NbWC (P3m1)

The starting structure is that of Nb2C (P-3m1), with half of the Nb replaced by W in one ordered arrangement.

Method
We optimised the atoms and lattice with plane-wave PBEsol in VASP, keeping the symmetry. For comparison we relaxed it with the machine-learned potential MACE-MPA-0.

Computing times, on virtual CPUs of a shared server
Method | k-points | One run
PBEsol (VASP) | 15×15×8 | 90 s on 1 CPU
MACE-MPA-0 | n/a | under 1 s on 1 CPU
One run is the wall time to compute the 3-atom cell from scratch, at fixed geometry with those k-points, plus any analysis of its bands, orbitals and charges, which differs between methods.

The density of states is a broadened average over interpolated bands, and can be 20% or more from the value at the Fermi level itself. The formation energy's elemental references include diamond-cubic C. The Fermi velocity is from interpolated bands, which at times puts it 10 to 20% too low.

Structure
data_NbWC
_symmetry_space_group_name_H-M 'P3m1'
_symmetry_Int_Tables_number 156
_cell_length_a 3.078
_cell_length_b 3.078
_cell_length_c 4.754
_cell_angle_alpha 90
_cell_angle_beta 90
_cell_angle_gamma 120
loop_
_atom_site_label
_atom_site_fract_x
_atom_site_fract_y
_atom_site_fract_z
C1 0 0 0.9935
Nb1 0.3333 0.6667 0.2544
W1 0.6667 0.3333 0.7521

Properties
Property | PBEsol | MACE-MPA-0
Formation energy (eV/atom) | −0.354 | −0.296
Volume per atom (Å³) | 13.01 | 13.14
Bulk modulus (GPa) | 283 | 244
Density of states at E_F (states/eV per atom) | 0.36 | n/a
Shear modulus (GPa) | 160 | 66
Debye temperature from elasticity (K) | 507 | 331
Highest phonon at Γ (cm⁻¹) | 669 | 446
Mean Fermi velocity (10⁵ m/s) | 6.3 | n/a

It has no band gap in PBEsol, and the states at the Fermi level are mainly W d and Nb d.

Stability
At 0 K, PBEsol finds no imaginary vibration at the zone centre.